Hexagonal NaAgF2 from first principles

The starting structure is a calculated one from the Alexandria database (agm002147487).

How was it computed?
r2SCAN: meta-GGA DFT (VASP), gave the structure
HSE06: hybrid DFT (VASP), at the r2SCAN geometry
PBEsol: plane-wave DFT (VASP), relaxed for itself
PET-MAD-S 1.6: machine-learned potential, relaxed for itself

Computing times, on virtual CPUs of a shared AMD EPYC server
Method | k-points | One run
r2SCAN (VASP) | 9×9×2 | 3.5 min on 1 CPU
PBEsol (VASP) | 9×9×2 | 86 s on 1 CPU
r2SCAN+rVV10 (VASP) | 9×9×2 | 4.2 min on 4 CPUs
TASK (VASP) | 9×9×2 | 3.8 min on 1 CPU
r2SCANh (VASP) | 5×5×1 | 8.5 min on 1 CPU
HSE06 (VASP) | 7×7×2 | 17 min on 16 CPUs
HSE06+BSE (VASP) | 10×10×3 | 18 min on 16 CPUs
PET-MAD-S 1.6 | n/a | under 1 s on 1 CPU
One run is the wall time to compute the 8-atom cell from scratch, at fixed geometry with those k-points, plus any analysis of its bands, orbitals and charges, which differs between methods. Semilocal runs correct the energies, forces and stresses of HSE06 (VASP) for a coarse k-mesh, and a single run's time leaves them out. The time of a method with +BSE in its name includes its semilocal bands and screening, but not the run whose gap it borrows.

Optical values are for the mean permittivity over polarisations, from direct transitions, broadened by 0.1 eV or more, and lack excitons, local fields and phonons. They have a k-mesh of their own (20×20×4), which can leave them a few per cent off. For HSE06 they come from the transitions of r2SCAN, all moved by the difference between the direct gaps, which can jump by a few tenths of an eV where that gap changes its k-point or its bands. The onset of absorption is not the band gap. In tests on known crystals, it was typically 23% too low in PBEsol and 8% too low in r2SCAN, but 9% too high with the hybrid HSE06. In tests on transparent crystals, the index at 589 nm was typically 11% too high in PBEsol and 6% too high in r2SCAN, and 3 or 4% off with the hybrid HSE06. The HSE06 k-mesh is coarse, which can put its gap about 0.05 eV off.

Where are the atoms?
{"space_group": "P63/mmc (No. 194)", "abc_angstrom": [3.226, 3.226, 11.658], "angles": [90, 90, 120], "sites": [["F", "4f", 0.6667, 0.3333, 0.11], ["Na", "2a", 0, 0, 0], ["Ag", "2c", 0.3333, 0.6667, 0.25]]}

Na has 6 F at 2.26 Å; Ag has 6 F at 2.48 Å.

What is known of its stability?
At 0 K, PBEsol finds no imaginary vibration at the zone centre.

What does the calculation predict?
Band gap (eV): r2SCAN gives 1.98, HSE06 gives 3.48, PBEsol gives 1.35
Formation energy (eV/atom): r2SCAN gives −2.081, PBEsol gives −1.798, PET-MAD-S 1.6 gives −2.077
Volume per atom (Å³): r2SCAN gives 13.13, PBEsol gives 13.15, PET-MAD-S 1.6 gives 13.17
Onset of strong absorption (10 per μm), in eV: r2SCAN gives 4.68, HSE06 gives 6.07, PBEsol gives 4.07
Reflectance at 589 nm (%): r2SCAN gives 6.2, HSE06 gives 4.8, PBEsol gives 8.5
Refractive index at 589 nm: r2SCAN gives 1.66, HSE06 gives 1.56, PBEsol gives 1.82

In r2SCAN the gap is indirect; the valence edge is mainly Ag d and F p. Local-orbital vdW-DF in the program SIESTA disagrees on the volume per atom, giving 14.89 Å³. Excitons were added by the Bethe-Salpeter equation (HSE06+BSE, in VASP), on r2SCAN bands moved rigidly to the gap of HSE06. In tests, such excitons' binding energies lay 10 to 90% above those of published calculations. The ions are held still. In a polar crystal their screening weakens the real binding, at times severalfold if it is well under 1 eV. In HSE06+BSE, the lowest direct exciton's binding energy is 1.52 eV. The binding energy counts from the smallest direct gap, and that exciton is dark or weak.